Relaxed structures: MnBi2Te4

In MnBi2Te4, every Mn atom was replaced by Co, Zn or Ge. Each began in the structure of MnBi2Te4, and the atoms and the lattice relaxed within its symmetry.

MnBi2Te4 (R-3m), spin-polarized, relaxed in rev-vdW-DF2 (VASP):
{"group": "R-3m", "cell": {"a": 4.316, "c": 41.124}, "sites": [["Bi", "6c", 0, 0, 0.4225], ["Mn", "3a", 0, 0, 0], ["Te", "6c", 0, 0, 0.1322], ["Te", "6c", 0, 0, 0.2967]]}

ZnBi2Te4 (R-3m), held on the lattice of MnBi2Te4, relaxed in rev-vdW-DF2 (VASP):
{"group": "R-3m", "cell": {"a": 4.317, "c": 41.089}, "sites": [["Bi", "6c", 0, 0, 0.4222], ["Te", "6c", 0, 0, 0.1321], ["Te", "6c", 0, 0, 0.2963], ["Zn", "3a", 0, 0, 0]]}
